Relaxed structures: TaWMoSi6

Films of TaWMoSi6 with (110) faces were cut to different thicknesses. Each has the bulk's composition, and bare surfaces. The in-plane lattice was held at the bulk's, and all atoms relaxed.

TaWMoSi6 (I4mm), relaxed in PBEsol:
{"group": "I4mm", "cell": {"a": 3.213, "c": 23.818}, "sites": [["Mo", "2a", 0, 0, 0.6681], ["Si", "2a", 0, 0, 0.1133], ["Si", "2a", 0, 0, 0.2218], ["Si", "2a", 0, 0, 0.4427], ["Si", "2a", 0, 0, 0.5575], ["Si", "2a", 0, 0, 0.7776], ["Si", "2a", 0, 0, 0.8871], ["Ta", "2a", 0, 0, 0], ["W", "2a", 0, 0, 0.3319]]}

The (110) surface of TaWMoSi6 (I4mm), 4.5 Å film, relaxed in r2SCAN:
18
Lattice="12.1157 -0.0097 0 -0.8543 4.4786 0 0 0 15.2717" pbc="T T F"
Si 1.44 0.275 6.34
Si 9.819 4.194 6.348
Si 4.713 3.22 6.412
Si 6.528 1.245 6.531
Si 2.273 2.754 6.486
W 3.95 0.753 6.624
Si 9.01 1.719 6.584
Mo 7.309 3.715 6.552
Ta -0.424 2.24 6.767
Ta 0.003 0.001 8.504
W 3.523 2.993 8.648
Mo 7.736 1.476 8.72
Si 6.101 3.485 8.741
Si 8.583 3.958 8.688
Si 2.7 0.515 8.786
Si 5.14 0.981 8.86
Si 10.246 1.954 8.923
Si 1.013 2.514 8.932

The (110) surface of TaWMoSi6 (I4mm), 4.5 Å film, relaxed in PBEsol:
18
Lattice="12.1238 0 0 -0.8513 4.4628 0 0 0 15.2717" pbc="T T F"
Si 1.454 0.277 6.35
Si 4.734 3.216 6.42
Si 9.819 4.185 6.359
Si 6.529 1.245 6.525
Si 2.269 2.745 6.493
W 3.953 0.754 6.623
Si 9.014 1.719 6.576
Mo 7.317 3.708 6.559
Ta -0.424 2.232 6.773
Ta 0.002 0 8.499
W 3.528 2.986 8.649
Mo 7.742 1.477 8.713
Si 6.104 3.477 8.746
Si 8.588 3.951 8.696
Si 2.695 0.514 8.778
Si 5.159 0.984 8.851
Si 10.244 1.954 8.913
Si 1.028 2.509 8.921

The (110) surface of TaWMoSi6 (I4mm), 6.8 Å film, relaxed in r2SCAN:
27
Lattice="12.1157 -0.0097 0 -0.8543 4.4786 0 0 0 17.5433" pbc="T T F"
Si 1.344 0.256 6.463
Si 6.513 1.242 6.497
Si 9.008 1.718 6.535
Ta 11.68 2.228 6.498
Si 2.278 2.755 6.463
Si 4.742 3.225 6.453
Si 9.901 4.209 6.495
W 3.934 0.75 6.644
Mo 7.33 3.719 6.609
Ta 0.005 0.001 8.772
Si 2.653 0.506 8.772
Si 5.205 0.993 8.772
Mo 7.762 1.481 8.772
Si 10.391 1.982 8.772
Si 0.881 2.489 8.772
W 3.498 2.988 8.772
Si 6.073 3.479 8.772
Si 8.587 3.959 8.772
W 3.934 0.75 10.9
Mo 7.33 3.719 10.934
Si 6.513 1.242 11.046
Si 9.008 1.718 11.008
Ta 11.68 2.228 11.046
Si 9.901 4.209 11.048
Si 1.344 0.256 11.08
Si 2.278 2.755 11.081
Si 4.742 3.225 11.09

The (110) surface of TaWMoSi6 (I4mm), 6.8 Å film, relaxed in PBEsol:
27
Lattice="12.1238 0 0 -0.8513 4.4628 0 0 0 17.5433" pbc="T T F"
Si 1.35 0.258 6.466
Si 6.516 1.243 6.502
Si 9.021 1.721 6.538
Ta 11.689 2.23 6.51
Si 2.27 2.746 6.471
Si 4.757 3.22 6.461
Si 9.907 4.202 6.498
Mo 7.339 3.713 6.619
W 3.937 0.751 6.652
Ta 0.005 0.001 8.772
Si 2.646 0.505 8.772
Si 5.215 0.995 8.772
Mo 7.769 1.482 8.772
Si 10.397 1.983 8.772
Si 0.88 2.48 8.772
W 3.501 2.98 8.772
Si 6.082 3.473 8.772
Si 8.602 3.953 8.772
W 3.937 0.751 10.891
Mo 7.339 3.713 10.924
Si 6.516 1.243 11.042
Si 9.021 1.721 11.006
Ta 11.689 2.23 11.033
Si 9.907 4.202 11.045
Si 1.35 0.258 11.077
Si 2.27 2.746 11.072
Si 4.757 3.22 11.083

The (110) surface of TaWMoSi6 (I4mm), 9.1 Å film, relaxed in r2SCAN:
36
Lattice="12.1157 -0.0097 0 -0.8543 4.4786 0 0 0 19.815" pbc="T T F"
Si 1.352 0.258 6.422
Si 9.898 4.209 6.45
Si 6.531 1.246 6.509
Si 8.997 1.716 6.523
Ta 11.683 2.228 6.465
Si 2.279 2.755 6.464
Si 4.722 3.222 6.465
W 3.937 0.751 6.638
Mo 7.324 3.718 6.609
Ta 0.003 0.001 8.74
Si 10.377 1.979 8.741
Si 0.889 2.49 8.73
Si 6.071 3.479 8.75
Si 2.635 0.503 8.758
Si 5.207 0.993 8.772
Mo 7.764 1.481 8.793
W 3.498 2.988 8.789
Si 8.615 3.964 8.751
W 3.925 0.749 11.026
Si 4.78 3.232 11.043
Mo 7.337 3.72 11.022
Si 1.316 0.251 11.085
Si 6.498 1.24 11.065
Si 9.042 1.725 11.064
Ta -0.424 2.24 11.075
Si 2.208 2.742 11.057
Si 9.949 4.219 11.074
Mo 7.751 1.478 13.206
W 3.51 2.99 13.177
Si 6.103 3.485 13.306
Si 8.57 3.955 13.292
Si 2.706 0.516 13.351
Si 5.15 0.982 13.35
Si 10.325 1.97 13.365
Si 0.925 2.497 13.393
Ta 11.256 4.468 13.35

The (110) surface of TaWMoSi6 (I4mm), 9.1 Å film, relaxed in PBEsol:
36
Lattice="12.1238 0 0 -0.8513 4.4628 0 0 0 19.815" pbc="T T F"
Si 1.358 0.259 6.428
Si 6.532 1.246 6.519
Si 9.006 1.718 6.533
Ta 11.691 2.23 6.482
Si 2.273 2.746 6.48
Si 4.739 3.217 6.479
Si 9.904 4.202 6.453
W 3.94 0.752 6.646
Mo 7.332 3.711 6.621
Ta 0.002 0 8.741
Si 10.382 1.98 8.748
Si 0.891 2.483 8.736
Si 2.633 0.502 8.763
Si 5.215 0.995 8.776
Mo 7.77 1.482 8.8
W 3.503 2.981 8.795
Si 6.079 3.472 8.755
Si 8.626 3.958 8.757
W 3.929 0.749 11.02
Si 4.789 3.226 11.039
Mo 7.345 3.714 11.015
Si 1.317 0.251 11.079
Si 6.505 1.241 11.06
Si 9.052 1.727 11.058
Ta -0.423 2.232 11.074
Si 2.208 2.734 11.052
Si 9.956 4.212 11.067
Mo 7.757 1.48 13.194
W 3.514 2.983 13.169
Si 2.699 0.515 13.335
Si 5.165 0.985 13.336
Si 6.106 3.477 13.296
Si 8.581 3.949 13.282
Ta 11.266 4.462 13.333
Si 10.33 1.97 13.362
Si 0.932 2.49 13.387
